Crystal record: NaCoVO4 (Cmcm)

The starting structure is that of LiFeVO4 (Cmcm), with Fe replaced by Co, and Li replaced by Na.

Method
VASP relaxed the atoms and the lattice in PBE+U, with PBE PAW potentials (O, Na_pv, V_pv, Co), a 520 eV cutoff, Gaussian smearing of 0.05 eV, U = 3.25 eV on V d, U = 3.32 eV on Co d and 4×3×3 k-points along the computed cell's own vectors. r2SCAN was run once at that geometry, with no U, from the same starting spins. The spins are collinear and spin–orbit coupling is left out, so no moment has an orbital part. An atom's moment is the part within a sphere round it, so the atoms' moments needn't add up to the cell's. In a test, such moments on V to Ni lay typically 0.2 to 0.4 μB from measured ordered moments. In a test, a search of spin orders like the one below ended with antiparallel spins for three in four known antiferromagnets, and with parallel ones for seven in eight ferromagnets.

Computing times, on virtual CPUs of a shared Intel Xeon server
Method | k-points | Work | Runs | Total CPU time
PBE+U (VASP) | 4×3×3 | 1 cell of 28 atoms, relaxed | 17 | 8.1 h
r2SCAN (VASP) | 4×3×3 | 1 cell of 28 atoms, fixed geometry | 1 | 83 min
A total includes any relaxation, mostly from another method's geometry, and further runs for band edges, spin states, other properties or references, whose cells and meshes can differ.

The PBE+U formation energy is against the pure elements, each relaxed by the same method but with no U on V or Co. It includes the fitted corrections of Wang et al. (2021) that the Materials Project uses: −0.687 eV for each O, −1.700 eV for each V and −1.638 eV for each Co. In a test on known compounds, such values lay typically 0.05 eV per atom from measured enthalpies, and over 0.18 in one case of ten. It doesn't show whether the crystal is stable against other compounds.

Results
Property | Method and value
Net spin moment of the 28-atom cell | PBE+U gives 0.00 μB, r2SCAN gives 0.00 μB
Formation energy | PBE+U gives −2.057 eV/atom
Volume | PBE+U gives 12.39 Å³ per atom

In PBE+U the state given has antiparallel spins that cancel, and a gap at the computed k-points. Its spins started with sizes of 4 μB on Co. The cell was doubled to hold this order. The crystal was first relaxed from a start with parallel spins, and two other patterns of signs were then tried at that geometry. The lower lay 2 meV per atom of Co below the first state, so it was relaxed in its turn and is the one given. The first had parallel spins, with a net moment of 12.00 μB for this cell. So small a difference leaves the true order open. The same was done from low starting moments on Co, which ended 139 meV per atom higher, with up to 1.0 μB on Co. The relaxation kept the symmetry of the atoms and their starting spins. Any distortions of under 0.02 Å were then averaged out.

Structure
The crystal is orthorhombic (Cmcm). Its 28-atom cell in extended XYZ format, in Å:
28
Lattice="5.699 0 0 0 0 6.8988 0 -8.8253 0" pbc="T T T"
O 2.85 -6.859 0.367
O 2.85 -6.859 3.082
O 2.85 -1.966 6.532
O 2.85 -1.966 3.816
O 4.249 -0.367 1.725
O 4.249 -8.458 5.174
O 1.45 -0.367 1.725
O 1.45 -8.458 5.174
O 0 -2.447 0.367
O 0 -2.447 3.082
O 0 -6.379 6.532
O 0 -6.379 3.816
O 1.4 -4.78 1.725
O 1.4 -4.045 5.174
O 4.299 -4.78 1.725
O 4.299 -4.045 5.174
Na 2.85 -6.056 5.174
Na 2.85 -2.769 1.725
Na 0 -1.643 5.174
Na 0 -7.182 1.725
V 2.85 -5.805 1.725
V 2.85 -3.02 5.174
V 0 -1.393 1.725
V 0 -7.433 5.174
Co 2.85 0 0
Co 2.85 0 3.449
Co 0 -4.413 0
Co 0 -4.413 3.449

Spin moments in μB, in the same order of atoms:
PBE+U: 0.01 −0.01 0.01 −0.01 0.00 0.00 0.00 0.00 −0.01 0.01 −0.01 0.01 0.00 0.00 0.00 0.00 0.00 0.00 0.00 0.00 0.00 0.00 0.00 0.00 2.72 −2.72 −2.72 2.72
r2SCAN: 0.04 −0.04 0.04 −0.04 0.00 0.00 0.00 0.00 −0.04 0.04 −0.04 0.04 0.00 0.00 0.00 0.00 0.00 0.00 0.00 0.00 0.00 0.00 0.00 0.00 2.66 −2.66 −2.66 2.66